Relaxed structures: GeBi2Te4

Sheets with different numbers of (0001) layers were taken from layered GeBi2Te4, stacked as in the bulk. Each sheet stands free in vacuum, and its atoms and in-plane lattice relaxed.

A sheet of GeBi2Te4 (R-3m), 1 layer, relaxed in rVV10:
7
Lattice="4.4023 0 0 -2.2011 3.8125 0 0 0 24.1521" pbc="T T F"
Te 0 0 6.471
Bi 2.201 1.271 8.235
Te 0 2.542 10.372
Ge 0 0 12.076
Te 2.201 1.271 13.781
Bi 0 2.542 15.918
Te 0 0 17.681

A sheet of GeBi2Te4 (R-3m), 2 layers, relaxed in rVV10:
14
Lattice="4.4157 0 0 -2.2079 3.8241 0 0 0 38.113" pbc="T T F"
Te 0 0 6.456
Bi 2.208 1.275 8.212
Te 0 2.549 10.347
Ge 0 0 12.036
Te 2.208 1.275 13.747
Bi 0 2.549 15.867
Te 0 0 17.642
Te 2.208 1.275 20.471
Bi 0 2.549 22.246
Te 0 0 24.366
Ge 2.208 1.275 26.077
Te 0 2.549 27.766
Bi 0 0 29.901
Te 2.208 1.275 31.657
